Relaxed structures: Sc2RuNi

Hydrostatic pressure was applied to Sc2RuNi. The atoms and the lattice relaxed at each pressure.

Sc2RuNi (P4/mmm), relaxed in vdW-DF3-opt2 (Quantum ESPRESSO):
{"group": "P4/mmm", "cell": {"a": 3.188, "c": 6.21}, "sites": [["Ni", "1c", 0.5, 0.5, 0], ["Ru", "1d", 0.5, 0.5, 0.5], ["Sc", "2g", 0, 0, 0.2512]]}

Sc2RuNi (P4/mmm), relaxed in r2SCAN+rVV10 (our DFT code):
{"group": "P4/mmm", "cell": {"a": 3.19, "c": 6.208}, "sites": [["Ni", "1c", 0.5, 0.5, 0], ["Ru", "1d", 0.5, 0.5, 0.5], ["Sc", "2g", 0, 0, 0.2516]]}

Sc2RuNi (P4/mmm), at 5 GPa, relaxed in r2SCAN (our DFT code):
{"group": "P4/mmm", "cell": {"a": 3.165, "c": 6.152}, "sites": [["Ni", "1c", 0.5, 0.5, 0], ["Ru", "1d", 0.5, 0.5, 0.5], ["Sc", "2g", 0, 0, 0.2507]]}

Sc2RuNi (P4/mmm), at 5 GPa, relaxed in PBEsol (our DFT code):
{"group": "P4/mmm", "cell": {"a": 3.14, "c": 6.103}, "sites": [["Ni", "1c", 0.5, 0.5, 0], ["Ru", "1d", 0.5, 0.5, 0.5], ["Sc", "2g", 0, 0, 0.2503]]}

Sc2RuNi (P4/mmm), at 5 GPa, relaxed in vdW-DF3-opt2 (Quantum ESPRESSO):
{"group": "P4/mmm", "cell": {"a": 3.153, "c": 6.13}, "sites": [["Ni", "1c", 0.5, 0.5, 0], ["Ru", "1d", 0.5, 0.5, 0.5], ["Sc", "2g", 0, 0, 0.2499]]}

Sc2RuNi (P4/mmm), at 5 GPa, relaxed in AM05 (VASP):
{"group": "P4/mmm", "cell": {"a": 3.141, "c": 6.108}, "sites": [["Ni", "1c", 0.5, 0.5, 0], ["Ru", "1d", 0.5, 0.5, 0.5], ["Sc", "2g", 0, 0, 0.2504]]}

Sc2RuNi (P4/mmm), at 5 GPa, relaxed in r2SCAN+rVV10 (our DFT code):
{"group": "P4/mmm", "cell": {"a": 3.155, "c": 6.131}, "sites": [["Ni", "1c", 0.5, 0.5, 0], ["Ru", "1d", 0.5, 0.5, 0.5], ["Sc", "2g", 0, 0, 0.2504]]}

Sc2RuNi (P4/mmm), at 5 GPa, relaxed in HSE06 (our DFT code):
{"group": "P4/mmm", "cell": {"a": 3.166, "c": 6.165}, "sites": [["Ni", "1c", 0.5, 0.5, 0], ["Ru", "1d", 0.5, 0.5, 0.5], ["Sc", "2g", 0, 0, 0.2532]]}

Sc2RuNi (P4/mmm), at 10 GPa, relaxed in r2SCAN (our DFT code):
{"group": "P4/mmm", "cell": {"a": 3.134, "c": 6.084}, "sites": [["Ni", "1c", 0.5, 0.5, 0], ["Ru", "1d", 0.5, 0.5, 0.5], ["Sc", "2g", 0, 0, 0.2497]]}

Sc2RuNi (P4/mmm), at 10 GPa, relaxed in PBEsol (our DFT code):
{"group": "P4/mmm", "cell": {"a": 3.109, "c": 6.037}, "sites": [["Ni", "1c", 0.5, 0.5, 0], ["Ru", "1d", 0.5, 0.5, 0.5], ["Sc", "2g", 0, 0, 0.2493]]}

Sc2RuNi (P4/mmm), at 10 GPa, relaxed in vdW-DF3-opt2 (Quantum ESPRESSO):
{"group": "P4/mmm", "cell": {"a": 3.122, "c": 6.063}, "sites": [["Ni", "1c", 0.5, 0.5, 0], ["Ru", "1d", 0.5, 0.5, 0.5], ["Sc", "2g", 0, 0, 0.2489]]}

Sc2RuNi (P4/mmm), at 10 GPa, relaxed in AM05 (VASP):
{"group": "P4/mmm", "cell": {"a": 3.111, "c": 6.043}, "sites": [["Ni", "1c", 0.5, 0.5, 0], ["Ru", "1d", 0.5, 0.5, 0.5], ["Sc", "2g", 0, 0, 0.2494]]}

Sc2RuNi (P4/mmm), at 10 GPa, relaxed in r2SCAN+rVV10 (our DFT code):
{"group": "P4/mmm", "cell": {"a": 3.125, "c": 6.065}, "sites": [["Ni", "1c", 0.5, 0.5, 0], ["Ru", "1d", 0.5, 0.5, 0.5], ["Sc", "2g", 0, 0, 0.2493]]}

Sc2RuNi (P4/mmm), at 10 GPa, relaxed in HSE06 (our DFT code):
{"group": "P4/mmm", "cell": {"a": 3.134, "c": 6.099}, "sites": [["Ni", "1c", 0.5, 0.5, 0], ["Ru", "1d", 0.5, 0.5, 0.5], ["Sc", "2g", 0, 0, 0.252]]}

Sc2RuNi (P4/mmm), at 20 GPa, relaxed in r2SCAN (our DFT code):
{"group": "P4/mmm", "cell": {"a": 3.081, "c": 5.971}, "sites": [["Ni", "1c", 0.5, 0.5, 0], ["Ru", "1d", 0.5, 0.5, 0.5], ["Sc", "2g", 0, 0, 0.248]]}

Sc2RuNi (P4/mmm), at 20 GPa, relaxed in PBEsol (our DFT code):
{"group": "P4/mmm", "cell": {"a": 3.059, "c": 5.928}, "sites": [["Ni", "1c", 0.5, 0.5, 0], ["Ru", "1d", 0.5, 0.5, 0.5], ["Sc", "2g", 0, 0, 0.2476]]}

Sc2RuNi (P4/mmm), at 20 GPa, relaxed in vdW-DF3-opt2 (Quantum ESPRESSO):
{"group": "P4/mmm", "cell": {"a": 3.07, "c": 5.951}, "sites": [["Ni", "1c", 0.5, 0.5, 0], ["Ru", "1d", 0.5, 0.5, 0.5], ["Sc", "2g", 0, 0, 0.2472]]}

Sc2RuNi (P4/mmm), at 20 GPa, relaxed in AM05 (VASP):
{"group": "P4/mmm", "cell": {"a": 3.059, "c": 5.932}, "sites": [["Ni", "1c", 0.5, 0.5, 0], ["Ru", "1d", 0.5, 0.5, 0.5], ["Sc", "2g", 0, 0, 0.2477]]}

Sc2RuNi (P4/mmm), at 20 GPa, relaxed in r2SCAN+rVV10 (our DFT code):
{"group": "P4/mmm", "cell": {"a": 3.074, "c": 5.954}, "sites": [["Ni", "1c", 0.5, 0.5, 0], ["Ru", "1d", 0.5, 0.5, 0.5], ["Sc", "2g", 0, 0, 0.2477]]}

Sc2RuNi (P4/mmm), at 20 GPa, relaxed in HSE06 (our DFT code):
{"group": "P4/mmm", "cell": {"a": 3.081, "c": 5.989}, "sites": [["Ni", "1c", 0.5, 0.5, 0], ["Ru", "1d", 0.5, 0.5, 0.5], ["Sc", "2g", 0, 0, 0.2501]]}
